Relaxed structures from a DFT study of P on N's site in Si3N4 (P63/m)

They can include metastable forms and reference structures, such as a clean host or a free molecule. Learned potentials proposed many of the starting structures, and made any amorphous part.

A periodic cell (N95PSi72, charge -1, atomic moments summing to 0.4 μB), relaxed in r2SCAN:
168
Lattice="0 13.1731 0 11.4083 6.5866 0 -3.8028 6.5866 -11.6244" pbc="T T T"
P -2.837 7.723 -10.901
N 1.013 10.991 -10.905
N 3.817 10.99 -10.905
Si -2.24 11.668 -10.895
Si 5.413 11.68 -10.903
Si 2.421 12.009 -10.912
N -2.385 13.397 -10.899
N 5.203 13.407 -10.899
N 1.334 15.146 -10.911
Si -0.238 15.906 -10.905
Si 7.224 15.981 -10.896
N -2.746 17.593 -10.9
N -0.026 17.607 -10.899
N 4.787 17.612 -10.891
N 7.549 17.671 -10.889
Si 1.565 18.244 -10.897
Si 6.161 18.673 -10.885
Si -1.402 18.771 -10.9
N 1.446 19.976 -10.896
N 5.189 21.759 -10.887
Si 3.598 22.446 -10.894
Si 0.196 10.493 -9.455
N -1.4 11.183 -9.453
N 6.251 11.224 -9.45
N 2.385 12.962 -9.471
Si 2.179 14.685 -9.474
N 3.757 15.373 -9.454
Si 7.852 23.702 -9.452
N 0.014 8.784 -9.419
N 2.793 8.768 -9.443
Si -2.418 14.345 -9.448
Si 5.149 14.354 -9.436
N -1.023 15.367 -9.444
N 6.439 15.496 -9.384
Si 3.992 17.087 -9.438
N 2.409 17.786 -9.443
N 6.158 19.591 -9.422
Si 1.394 20.906 -9.437
Si 6.022 21.317 -9.431
N 7.615 21.979 -9.439
Si -1.523 7.996 -9.268
N -1.138 19.493 -9.253
Si 3.595 9.268 -7.991
N 1.01 10.998 -8.007
N 3.808 10.983 -8.012
Si -2.221 11.655 -7.994
Si 5.403 11.661 -8.002
Si 2.418 12.012 -8.024
N -2.394 13.382 -8.001
N 5.215 13.386 -7.995
N 1.365 15.102 -8.013
Si -0.203 15.817 -7.986
Si 7.384 15.86 -7.979
N 4.796 17.607 -7.985
N 7.595 17.58 -7.982
Si 1.604 18.23 -7.978
Si 6.207 18.614 -7.988
N 1.463 19.959 -7.977
N 5.185 21.755 -7.978
N 8.643 24.175 -7.971
Si -1.316 5.375 -7.893
N -2.439 8.552 -7.894
N 0.046 17.504 -7.895
Si 0.203 10.485 -6.555
N 2.401 12.957 -6.58
Si 2.216 14.678 -6.576
N 3.804 15.364 -6.553
N -1.395 6.362 -6.46
Si 1.391 7.734 -6.535
Si -1.594 8.084 -6.473
N 0 8.766 -6.529
N 2.787 8.765 -6.54
Si 7.821 10.499 -6.534
N -1.375 11.206 -6.543
N 6.239 11.21 -6.547
Si 5.191 14.332 -6.54
N -1.023 15.327 -6.539
N 6.582 15.36 -6.517
Si 4.014 17.082 -6.532
N 2.437 17.784 -6.519
N 6.19 19.557 -6.532
Si 8.982 20.908 -6.54
Si 6.016 21.283 -6.533
N 7.606 21.954 -6.532
Si 1.592 5.057 -5.075
N 1.412 6.782 -5.082
N 5.181 8.553 -5.081
Si 3.597 9.255 -5.091
N 1.018 10.981 -5.11
N 3.811 10.967 -5.127
N 8.628 10.985 -5.073
Si 5.399 11.652 -5.095
Si 2.425 11.997 -5.145
N 5.226 13.378 -5.091
N 1.372 15.13 -5.141
Si -0.21 15.836 -5.095
Si 7.397 15.85 -5.072
N 4.824 17.577 -5.079
N 7.609 17.564 -5.085
Si 9.199 18.241 -5.087
Si 6.225 18.599 -5.085
N 9.007 19.962 -5.087
N 0.003 4.378 -5.047
Si -1.378 5.417 -5.03
N 8.976 15.14 -5.038
N 2.411 12.944 -3.717
Si 2.208 14.667 -3.704
N 3.801 15.354 -3.653
N -1.022 2.173 -3.648
N 2.428 4.614 -3.622
N 6.2 6.372 -3.636
Si 1.379 7.732 -3.632
Si 6.018 8.094 -3.633
N 2.783 8.741 -3.648
N 0.003 8.779 -3.63
N 7.605 8.777 -3.625
Si 0.216 10.498 -3.644
Si 7.816 10.494 -3.627
N 6.241 11.197 -3.65
N 9.994 12.969 -3.595
Si 5.194 14.324 -3.636
Si 9.819 14.693 -3.602
N 6.584 15.361 -3.623
Si 4.008 17.074 -3.63
N 10.041 17.796 -3.636
Si 8.989 20.915 -3.635
N 3.85 10.918 -2.279
Si 2.487 11.96 -2.282
N 1.365 15.134 -2.282
Si -0.222 2.68 -2.187
N -0.009 4.4 -2.171
Si 1.583 5.063 -2.172
Si 6.219 5.428 -2.182
N 1.413 6.792 -2.172
N 5.169 8.514 -2.189
Si 3.601 9.23 -2.2
N 1.037 11 -2.205
N 8.6 11.015 -2.171
Si 5.408 11.646 -2.193
Si 10.012 12.021 -2.15
N 5.268 13.375 -2.193
N 8.986 15.172 -2.165
Si 7.396 15.859 -2.173
N 4.813 17.586 -2.179
N 7.609 17.573 -2.179
Si 9.205 18.248 -2.179
N 9.012 19.971 -2.18
N 2.665 12.905 -0.922
Si 2.282 14.582 -0.908
N 10.241 8.903 -0.782
N 3.819 15.371 -0.76
Si 3.999 3.907 -0.728
N 2.403 4.596 -0.713
N 6.187 6.375 -0.731
Si 1.386 7.758 -0.727
Si 8.948 7.766 -0.738
Si 5.981 8.098 -0.724
N 0.009 8.805 -0.729
N 2.781 8.779 -0.741
N 7.558 8.787 -0.721
Si 0.247 10.528 -0.724
Si 7.794 10.5 -0.722
N 6.211 11.199 -0.727
N 9.961 13.004 -0.722
Si 5.198 14.319 -0.731
Si 9.824 14.729 -0.717
N 6.595 15.358 -0.722
N 10.054 17.809 -0.732

A periodic cell (N95PSi72, charge +1, atomic moments summing to 0.5 μB), relaxed in r2SCAN:
168
Lattice="0 13.1731 0 11.4083 6.5866 0 -3.8028 6.5866 -11.6244" pbc="T T T"
P -2.637 8.587 -10.9
N 1.007 10.983 -10.9
N 3.801 10.984 -10.9
Si -2.233 11.683 -10.899
Si 5.397 11.655 -10.899
Si 2.413 12.006 -10.906
N -2.381 13.404 -10.9
N 5.202 13.38 -10.9
N 1.342 15.122 -10.907
Si -0.223 15.851 -10.903
Si 6.857 16.19 -10.897
N 4.943 17.44 -10.894
N -2.773 17.618 -10.899
N 0.019 17.563 -10.897
N 7.526 17.747 -10.894
Si 1.606 18.239 -10.895
Si -1.351 18.611 -10.897
Si 6.156 18.752 -10.887
N 1.426 19.965 -10.894
N 5.192 21.775 -10.888
Si 3.601 22.446 -10.892
N -1.404 11.176 -9.457
N 2.376 12.95 -9.456
Si 2.17 14.666 -9.461
N 3.752 15.344 -9.453
N 2.457 17.797 -9.452
N -1.348 6.341 -9.399
N 0.047 8.779 -9.397
N 2.808 8.757 -9.441
Si 0.203 10.502 -9.443
N 6.235 11.21 -9.445
Si -2.423 14.344 -9.445
Si 5.123 14.302 -9.426
N -1.028 15.365 -9.448
N 6.442 15.428 -9.386
Si 4.011 17.043 -9.42
N 6.103 19.61 -9.413
Si 1.426 20.903 -9.436
Si 6.007 21.339 -9.422
N 7.609 21.975 -9.442
Si 7.826 23.692 -9.444
Si -1.486 8.044 -9.231
Si -1.362 5.391 -7.95
Si 3.591 9.267 -7.98
N 1.001 10.998 -7.993
N 3.795 10.978 -7.997
Si 5.392 11.642 -7.988
Si -2.227 11.652 -7.994
Si 2.411 12.008 -8.001
N -2.403 13.377 -8.005
N 5.204 13.365 -7.982
N 1.357 15.12 -8.01
Si -0.215 15.837 -7.994
Si 7.373 15.851 -7.971
N 0.025 17.545 -7.974
N 4.811 17.577 -7.984
N 7.587 17.569 -8.007
Si 1.611 18.233 -7.987
Si 6.2 18.613 -7.984
N 1.428 19.955 -7.987
N 5.182 21.769 -7.967
N 8.628 24.166 -7.98
N -2.447 8.533 -7.895
N 2.392 12.954 -6.555
Si 2.208 14.675 -6.573
N 3.797 15.356 -6.55
N -1.396 6.364 -6.51
Si 1.381 7.733 -6.532
Si -1.601 8.086 -6.461
N -0.01 8.766 -6.525
N 2.778 8.758 -6.536
Si 0.196 10.488 -6.54
Si 7.813 10.492 -6.532
N -1.389 11.194 -6.548
N 6.231 11.2 -6.536
Si 5.179 14.319 -6.531
N -1.031 15.344 -6.549
N 6.575 15.346 -6.52
Si 4.008 17.072 -6.53
N 2.428 17.779 -6.53
N 6.18 19.554 -6.534
Si 8.98 20.907 -6.545
Si 6.011 21.282 -6.527
N 7.603 21.949 -6.533
N -0.001 4.379 -5.071
Si 1.588 5.058 -5.08
Si -1.382 5.416 -5.061
N 1.408 6.782 -5.081
N 5.173 8.549 -5.078
Si 3.59 9.252 -5.084
N 1.011 10.987 -5.096
N 3.803 10.965 -5.096
N 8.624 10.986 -5.078
Si 5.393 11.644 -5.084
Si 2.42 11.998 -5.109
N 5.212 13.369 -5.081
N 1.361 15.128 -5.139
Si -0.22 15.838 -5.101
Si 7.384 15.844 -5.07
N 4.815 17.575 -5.082
N 7.599 17.559 -5.088
Si 9.19 18.234 -5.091
Si 6.216 18.597 -5.085
N 9.008 19.958 -5.095
N 8.966 15.134 -5.039
N -1.029 2.167 -3.652
N 2.405 12.947 -3.661
Si 2.204 14.669 -3.716
N 2.418 4.607 -3.625
N 6.189 6.372 -3.635
Si 1.378 7.733 -3.63
Si 6.009 8.094 -3.632
N -0.001 8.773 -3.628
N 2.777 8.755 -3.635
N 7.599 8.772 -3.628
Si 0.204 10.491 -3.641
Si 7.812 10.486 -3.634
N 6.233 11.192 -3.634
N 9.991 12.962 -3.614
Si 5.182 14.319 -3.632
Si 9.816 14.69 -3.606
N 3.792 15.353 -3.65
N 6.574 15.35 -3.62
Si 4.002 17.074 -3.635
N 10.03 17.785 -3.64
Si 8.98 20.906 -3.644
N 1.356 15.117 -2.282
Si -0.231 2.675 -2.201
N -0.015 4.393 -2.156
Si 1.578 5.064 -2.179
Si 6.212 5.424 -2.187
N 1.404 6.789 -2.17
N 5.163 8.533 -2.184
Si 3.591 9.249 -2.189
N 1.021 10.993 -2.193
N 3.827 10.958 -2.196
N 8.616 10.989 -2.179
Si 5.413 11.646 -2.179
Si 2.44 11.977 -2.22
Si 10.006 12.022 -2.166
N 5.231 13.368 -2.178
N 8.982 15.182 -2.177
Si 7.391 15.856 -2.178
N 4.804 17.586 -2.184
N 7.597 17.566 -2.18
Si 9.194 18.229 -2.187
N 9.006 19.952 -2.192
Si 2.318 14.629 -0.945
N 10.245 8.841 -0.785
N 2.454 12.926 -0.771
N 3.85 15.365 -0.777
Si 4.007 3.915 -0.732
N 2.4 4.589 -0.715
N 6.178 6.365 -0.731
Si 8.925 7.716 -0.748
Si 1.38 7.757 -0.73
Si 5.973 8.081 -0.729
N 0.004 8.801 -0.724
N 2.776 8.777 -0.735
N 7.556 8.759 -0.723
Si 0.22 10.518 -0.728
Si 7.814 10.457 -0.745
N 6.26 11.211 -0.714
N 9.908 13.021 -0.738
Si 5.228 14.316 -0.728
Si 9.81 14.75 -0.726
N 6.61 15.345 -0.717
N 10.037 17.797 -0.73

A periodic cell (N47PSi36, charge +2), relaxed in r2SCAN:
84
Lattice="3.8028 -6.5866 5.8122 -7.6055 0 5.8122 -3.8028 -6.5866 -5.8122" pbc="T T T"
N -2.767 -8.804 -2.175
N -6.162 -6.417 -2.173
N -2.425 -4.592 -2.104
N -1.094 -10.972 -0.753
Si -3.583 -9.332 -0.752
N -8.988 -6.841 -0.758
N -5.123 -8.562 -0.71
N -1.507 -6.75 -0.74
Si -6.167 -5.466 -0.727
Si -1.596 -5.021 -0.667
N -4.799 -4.426 -0.716
N -1.378 -2.002 -0.737
Si -0.834 -10.086 0.726
N -2.607 -8.966 0.73
N -7.581 -8.791 0.731
N -0.089 -8.57 0.729
Si -5.993 -8.127 0.724
Si -8.961 -7.76 0.723
Si -1.453 -7.573 0.742
N -6.176 -6.4 0.731
Si -4.004 -3.914 0.735
N -3.8 -2.209 0.711
Si -2.201 -1.555 0.725
N -2.412 -4.578 0.767
Si -2.452 -12.085 2.187
N -3.824 -11.035 2.164
N -1.104 -10.965 2.203
Si -3.593 -9.334 2.201
N -5.139 -8.57 2.169
N -8.996 -6.835 2.208
N -1.522 -6.744 2.218
Si -6.165 -5.462 2.186
Si 1.4 -5.433 2.177
Si -1.59 -5.015 2.214
N -7.553 -4.417 2.228
N -4.8 -4.42 2.185
N 0.018 -4.402 2.185
Si -7.386 -2.693 2.18
Si 0.232 -2.688 2.168
N -1.356 -1.997 2.178
Si -9.089 -5.14 2.391
N -6.24 -11.245 3.531
Si -7.811 -10.514 3.613
Si -0.214 -10.5 3.641
N -2.794 -8.791 3.632
N -0.024 -8.786 3.601
Si -6.004 -8.129 3.622
Si 1.577 -8.145 3.631
Si -1.409 -7.745 3.631
N -6.169 -6.409 3.643
N 1.428 -6.419 3.609
Si -4.003 -3.913 3.638
N -6.594 -2.179 3.621
N -3.78 -2.207 3.623
Si -2.18 -1.553 3.636
Si -5.173 -1.2 3.596
N -7.595 -8.799 3.662
Si -8.992 -7.774 3.662
N -2.416 -4.578 3.651
Si -5.282 -11.739 4.858
N -3.75 -11.008 5.032
Si -3.58 -9.289 5.086
N -5.208 -8.636 5.102
N -1.426 -6.815 5.079
Si 1.352 -5.499 5.067
Si -6.206 -5.429 5.081
Si -1.61 -5.095 5.072
N -7.595 -4.4 5.093
N -4.828 -4.396 5.076
N -0.01 -4.444 5.084
Si -7.385 -2.678 5.083
P -6.347 -10.967 6.53
N -2.791 -8.793 6.535
Si -6.04 -8.078 6.533
Si -1.377 -7.772 6.519
N -6.15 -6.367 6.533
N 1.423 -6.415 6.533
N -2.444 -4.638 6.499
Si -4.014 -3.917 6.526
N -6.572 -2.171 6.531
Si -1.616 -5.117 7.911
N -5.217 -8.637 7.963
N -1.404 -6.829 7.965
N -4.822 -4.404 7.981

A periodic cell (N47PSi36, charge -2), relaxed in r2SCAN:
84
Lattice="3.8028 -6.5866 5.8122 -7.6055 0 5.8122 -3.8028 -6.5866 -5.8122" pbc="T T T"
N -2.772 -8.759 -2.191
N -6.12 -6.376 -2.23
N -2.424 -4.601 -2.159
N -8.674 -6.891 -0.927
N -5.188 -8.56 -0.757
Si -6.212 -5.439 -0.761
N -4.815 -4.396 -0.753
N -1.102 -10.877 -0.748
Si -3.602 -9.263 -0.748
N -1.474 -6.775 -0.717
Si -1.595 -5.061 -0.729
N -1.328 -1.955 -0.747
Si -0.092 -10.358 0.72
N -7.627 -8.761 0.705
N -2.852 -8.73 0.718
N -0.111 -8.608 0.742
Si -6.046 -8.112 0.702
Si -1.49 -7.669 0.74
Si -9.065 -7.622 0.709
N -6.158 -6.378 0.696
P -10.48 -5.843 0.696
N -2.413 -4.597 0.731
Si -4.008 -3.914 0.7
N -3.775 -2.198 0.673
Si -2.178 -1.505 0.698
Si -2.39 -11.978 2.149
N -3.824 -10.998 2.148
N -7.625 -4.39 2.149
N -4.823 -4.429 2.148
N -1.324 -1.964 2.138
N -1.1 -10.849 2.175
Si -3.615 -9.281 2.166
N -5.193 -8.567 2.16
N -1.493 -6.76 2.202
Si -6.24 -5.448 2.157
Si 1.412 -5.434 2.164
Si -1.585 -5.048 2.184
N 0.011 -4.409 2.188
Si -7.406 -2.678 2.157
Si 0.259 -2.696 2.151
N -8.682 -6.872 2.341
Si -9.169 -5.196 2.251
N -3.737 -2.264 3.499
Si -5.101 -1.228 3.53
N -6.223 -11.274 3.565
Si -0.205 -10.474 3.584
N -2.803 -8.767 3.619
N 0.013 -8.752 3.627
Si -5.998 -8.11 3.626
Si 1.61 -8.084 3.625
Si -1.397 -7.747 3.611
N -6.145 -6.38 3.623
N 1.422 -6.363 3.632
N -2.422 -4.623 3.626
Si -4.003 -3.946 3.6
N -6.553 -2.2 3.597
Si -2.18 -1.521 3.586
Si -7.794 -10.533 3.661
N -7.545 -8.841 3.706
Si -8.913 -7.803 3.695
Si -5.346 -11.809 4.967
N -3.811 -10.989 5.057
Si -3.611 -9.277 5.071
N -5.163 -8.53 5.08
N -1.423 -6.8 5.056
Si -6.201 -5.446 5.08
Si 1.393 -5.387 5.076
Si -1.605 -5.075 5.072
N -7.599 -4.418 5.05
N -4.811 -4.409 5.06
N -0.026 -4.392 5.081
Si -7.352 -2.704 5.066
N -2.773 -8.795 6.512
Si -6.07 -8.156 6.533
Si -1.372 -7.77 6.481
N -6.166 -6.384 6.53
N 1.416 -6.366 6.516
N -2.454 -4.628 6.505
Si -4.031 -3.868 6.527
N -6.508 -2.33 6.513
N -1.393 -6.83 7.909
Si -1.603 -5.107 7.934
N -5.161 -8.514 7.988
N -4.804 -4.407 7.989

A periodic cell (N47PSi36, charge -2), relaxed in r2SCAN:
84
Lattice="3.8028 -6.5866 5.8122 -7.6055 0 5.8122 -3.8028 -6.5866 -5.8122" pbc="T T T"
P -3.394 -5.819 -5.06
N -2.767 -8.698 -2.187
N -6.134 -6.395 -2.184
N -2.414 -4.634 -2.243
N -1.275 -10.785 -0.792
Si -1.568 -5.062 -0.782
Si -3.553 -9.253 -0.731
N -5.142 -8.551 -0.725
N -8.725 -6.847 -0.724
N -1.349 -6.794 -0.721
Si -6.186 -5.432 -0.724
N -4.762 -4.423 -0.71
N -1.336 -1.962 -0.704
Si -0.452 -10.507 0.746
N -7.526 -8.838 0.738
N -2.775 -8.732 0.739
Si -5.965 -8.107 0.738
Si -8.871 -7.752 0.743
Si -1.347 -7.741 0.731
N -6.121 -6.384 0.738
N -2.38 -4.63 0.716
Si -3.965 -3.924 0.732
N -3.765 -2.202 0.735
Si -2.185 -1.482 0.736
N 0.028 -8.821 0.752
Si -9.184 -5.118 1.969
Si -2.496 -11.999 2.216
N -3.868 -10.966 2.196
Si -3.563 -9.269 2.204
N -5.147 -8.557 2.197
N -8.723 -6.84 2.209
N -1.357 -6.794 2.187
Si -6.193 -5.44 2.203
Si 1.409 -5.437 2.196
Si -1.554 -5.068 2.179
N -4.766 -4.432 2.182
N 0.036 -4.38 2.201
Si -7.341 -2.694 2.216
Si 0.258 -2.653 2.181
N -1.343 -1.98 2.169
Si -5.431 -11.675 2.267
N -1.269 -10.775 2.285
N -7.518 -4.383 2.289
Si -0.197 -10.5 3.628
Si -8.905 -7.746 3.633
Si -1.357 -7.741 3.649
N -2.411 -4.658 3.641
Si -3.982 -3.935 3.635
N -3.744 -2.234 3.612
Si -2.168 -1.527 3.632
N -6.25 -11.26 3.737
Si -7.812 -10.515 3.682
N -7.55 -8.812 3.676
N 0.032 -8.775 3.656
N -2.788 -8.698 3.653
Si -5.969 -8.127 3.658
Si 1.624 -8.112 3.655
N -6.115 -6.401 3.662
N 1.418 -6.385 3.652
N -6.539 -2.147 3.668
Si -5.101 -1.164 3.663
N -3.72 -10.974 5.014
Si -3.55 -9.285 5.103
N -5.145 -8.586 5.119
N -1.386 -6.801 5.104
Si -6.198 -5.444 5.097
Si 1.304 -5.415 5.09
Si -1.61 -5.086 5.12
N -7.573 -4.388 5.112
N -4.795 -4.42 5.096
N -0.057 -4.369 5.091
Si -7.346 -2.668 5.108
Si -5.386 -11.715 5.33
N -2.751 -8.757 6.563
Si -5.983 -8.143 6.563
Si -1.342 -7.745 6.565
N -6.174 -6.401 6.558
N 1.248 -6.36 6.554
N -2.444 -4.69 6.581
Si -3.989 -3.937 6.56
N -6.5 -2.196 6.551
N -5.134 -8.557 8.02
N -1.377 -6.807 8.024
N -4.8 -4.421 8.011

A periodic cell (N47PSi36, charge +1, atomic moments summing to 0.6 μB), relaxed in r2SCAN:
84
Lattice="3.8028 -6.5866 5.8122 -7.6055 0 5.8122 -3.8028 -6.5866 -5.8122" pbc="T T T"
N -2.757 -8.747 -2.184
N -6.169 -6.393 -2.17
N -2.439 -4.593 -2.118
N -1.187 -10.872 -0.799
Si -3.563 -9.296 -0.759
N -8.86 -6.84 -0.766
N -5.107 -8.531 -0.712
N -1.435 -6.749 -0.727
Si -6.202 -5.437 -0.717
Si -1.584 -5.016 -0.689
N -4.816 -4.4 -0.709
N -1.352 -1.962 -0.732
Si -0.888 -10.113 0.729
N -2.598 -8.932 0.732
N -7.545 -8.802 0.727
N -0.022 -8.673 0.733
Si -5.974 -8.102 0.727
Si -8.907 -7.75 0.722
Si -1.369 -7.602 0.74
N -6.172 -6.382 0.732
Si -4.006 -3.903 0.737
N -3.779 -2.192 0.713
Si -2.186 -1.518 0.723
N -2.413 -4.584 0.756
Si -2.479 -12.049 2.202
N -3.844 -11.002 2.169
Si -3.576 -9.306 2.213
N -5.118 -8.534 2.171
N -8.87 -6.826 2.209
N -1.448 -6.746 2.205
Si -6.205 -5.435 2.183
Si 1.396 -5.42 2.171
Si -1.579 -5.014 2.202
N -7.585 -4.381 2.195
N -4.816 -4.404 2.182
N 0.022 -4.371 2.187
Si -7.38 -2.667 2.18
Si 0.251 -2.654 2.164
N -1.338 -1.961 2.171
N -1.193 -10.87 2.254
Si -9.142 -5.099 2.31
N -6.258 -11.24 3.563
Si -7.818 -10.488 3.615
N -2.783 -8.756 3.644
N 0.001 -8.764 3.618
Si -5.98 -8.101 3.632
Si 1.603 -8.115 3.628
Si -1.385 -7.733 3.638
N -6.172 -6.381 3.64
N 1.419 -6.39 3.612
N -2.423 -4.602 3.641
Si -4.005 -3.916 3.63
N -6.564 -2.162 3.624
N -3.751 -2.214 3.612
Si -2.165 -1.528 3.634
Si -5.132 -1.189 3.603
Si -0.223 -10.472 3.651
N -7.568 -8.785 3.66
Si -8.948 -7.749 3.654
Si -5.339 -11.708 4.949
N -3.786 -10.976 5.067
Si -3.582 -9.262 5.096
N -5.18 -8.588 5.095
N -1.396 -6.796 5.083
Si 1.325 -5.46 5.057
Si -6.212 -5.421 5.083
Si -1.615 -5.081 5.079
N -7.589 -4.372 5.096
N -4.822 -4.395 5.077
N -0.031 -4.406 5.085
Si -7.362 -2.653 5.084
P -6.766 -11.785 6.538
N -2.773 -8.763 6.539
Si -5.997 -8.096 6.537
Si -1.363 -7.755 6.526
N -6.185 -6.374 6.534
N 1.418 -6.371 6.534
N -2.449 -4.65 6.513
Si -4.009 -3.915 6.526
N -6.536 -2.153 6.531
Si -1.623 -5.103 7.944
N -5.184 -8.588 7.982
N -1.374 -6.812 7.973
N -4.821 -4.393 7.977

A periodic cell (N47PSi36, charge +3, net moment 1 μB), relaxed in HSE06:
84
Lattice="3.8028 -6.5866 5.8122 -7.6055 0 5.8122 -3.8028 -6.5866 -5.8122" pbc="T T T"
N -2.725 -8.794 -2.18
N -6.174 -6.396 -2.158
N -2.45 -4.584 -2.191
Si -3.572 -9.286 -0.771
N -8.932 -6.823 -0.752
N -1.463 -6.722 -0.76
N -5.103 -8.534 -0.705
Si -6.194 -5.439 -0.712
Si -1.594 -4.986 -0.721
N -4.816 -4.401 -0.727
N -1.359 -1.98 -0.729
N -0.874 -11.077 -0.574
N -2.561 -8.939 0.725
N -7.551 -8.797 0.742
N -0.028 -8.649 0.725
Si -5.975 -8.1 0.73
Si -8.921 -7.783 0.71
Si -1.336 -7.526 0.723
N -6.185 -6.383 0.732
N -2.415 -4.568 0.734
Si -4.018 -3.904 0.736
N -3.794 -2.2 0.719
Si -2.195 -1.567 0.735
Si -1.033 -9.966 0.795
N -7.622 -4.385 2.141
Si -2.469 -12.078 2.209
N -3.803 -10.993 2.177
N -1.088 -10.956 2.181
Si -3.587 -9.294 2.232
N -5.118 -8.527 2.174
N -9.004 -6.792 2.153
N -1.462 -6.724 2.201
Si -6.205 -5.433 2.176
Si 1.408 -5.42 2.185
Si -1.58 -4.99 2.192
N -4.819 -4.406 2.189
N 0.031 -4.383 2.187
Si -7.389 -2.654 2.168
Si 0.254 -2.677 2.161
N -1.33 -1.972 2.185
Si -9.153 -5.09 2.273
N -6.203 -11.201 3.577
Si -7.755 -10.47 3.62
Si -0.228 -10.459 3.641
N -2.765 -8.769 3.643
N -0.006 -8.758 3.601
Si -5.98 -8.082 3.636
Si 1.605 -8.125 3.63
Si -8.972 -7.73 3.635
Si -1.382 -7.714 3.634
N -6.204 -6.37 3.634
N 1.461 -6.389 3.634
N -2.398 -4.568 3.645
Si -4.002 -3.914 3.641
N -6.576 -2.167 3.615
N -3.765 -2.204 3.634
Si -2.171 -1.538 3.638
Si -5.151 -1.192 3.589
N -7.584 -8.764 3.658
Si -5.315 -11.697 4.951
N -3.793 -10.973 5.101
Si -3.581 -9.247 5.1
N -5.186 -8.582 5.093
N -1.38 -6.779 5.08
Si 1.342 -5.525 5.099
Si -6.213 -5.414 5.086
Si -1.578 -5.062 5.073
N -7.596 -4.375 5.065
N -4.81 -4.405 5.093
N 0.051 -4.401 5.093
Si -7.367 -2.666 5.076
P -7.171 -12.164 6.254
N -2.775 -8.752 6.537
Si -5.991 -8.078 6.538
Si -1.361 -7.744 6.523
N -6.187 -6.362 6.543
N -2.407 -4.615 6.514
Si -3.993 -3.923 6.539
N -6.534 -2.186 6.524
N 1.405 -6.417 6.559
Si -1.588 -5.091 7.936
N -5.196 -8.594 7.977
N -1.376 -6.799 7.976
N -4.792 -4.402 8.02

A periodic cell (N47PSi36, charge +2), relaxed in HSE06:
84
Lattice="3.8028 -6.5866 5.8122 -7.6055 0 5.8122 -3.8028 -6.5866 -5.8122" pbc="T T T"
N -2.737 -8.764 -2.186
N -6.159 -6.39 -2.174
N -2.452 -4.58 -2.134
Si -3.569 -9.289 -0.775
N -8.869 -6.843 -0.759
N -1.446 -6.725 -0.751
N -1.027 -10.955 -0.676
N -5.099 -8.526 -0.713
Si -6.216 -5.435 -0.72
Si -1.589 -4.989 -0.699
N -4.831 -4.394 -0.727
N -1.353 -1.969 -0.733
Si -1.048 -9.978 0.744
N -2.579 -8.919 0.727
N -7.533 -8.81 0.734
N -0.03 -8.658 0.726
Si -5.968 -8.096 0.725
Si -8.894 -7.781 0.708
Si -1.339 -7.535 0.729
N -6.181 -6.379 0.729
N -2.42 -4.574 0.749
Si -4.022 -3.904 0.733
N -3.788 -2.198 0.712
Si -2.192 -1.544 0.725
Si -2.46 -12.065 2.193
N -3.809 -10.993 2.173
N -1.096 -10.925 2.169
Si -3.583 -9.294 2.227
N -5.113 -8.524 2.172
N -8.923 -6.803 2.166
N -1.455 -6.725 2.206
Si -6.223 -5.428 2.178
Si 1.405 -5.416 2.18
Si -1.58 -4.991 2.2
N -7.618 -4.378 2.168
N -4.825 -4.407 2.184
N 0.029 -4.375 2.186
Si -7.385 -2.661 2.174
Si 0.258 -2.665 2.158
N -1.329 -1.963 2.174
Si -9.181 -5.069 2.291
N -6.237 -11.225 3.567
Si -7.791 -10.476 3.629
Si -0.228 -10.458 3.641
N -2.769 -8.767 3.644
N -0.002 -8.755 3.605
Si -5.98 -8.085 3.633
Si 1.606 -8.115 3.628
Si -8.954 -7.732 3.636
Si -1.383 -7.719 3.637
N -6.193 -6.371 3.636
N 1.449 -6.385 3.626
N -2.407 -4.581 3.648
Si -4.003 -3.917 3.633
N -6.568 -2.161 3.618
N -3.753 -2.213 3.617
Si -2.166 -1.531 3.631
Si -5.135 -1.192 3.595
N -7.573 -8.769 3.653
Si -5.354 -11.717 4.952
N -3.811 -10.977 5.084
Si -3.585 -9.261 5.099
N -5.184 -8.581 5.093
N -1.391 -6.786 5.081
Si 1.361 -5.482 5.08
Si -6.213 -5.414 5.084
Si -1.587 -5.069 5.078
N -7.591 -4.369 5.084
N -4.81 -4.404 5.086
N 0.021 -4.402 5.087
Si -7.361 -2.656 5.077
P -6.895 -12.108 6.514
N -2.775 -8.758 6.537
Si -5.996 -8.082 6.537
Si -1.362 -7.749 6.524
N -6.19 -6.364 6.54
N 1.415 -6.397 6.541
N -2.416 -4.632 6.517
Si -3.993 -3.927 6.535
N -6.527 -2.171 6.524
Si -1.596 -5.096 7.945
N -5.192 -8.589 7.977
N -1.369 -6.806 7.974
N -4.804 -4.394 8.001
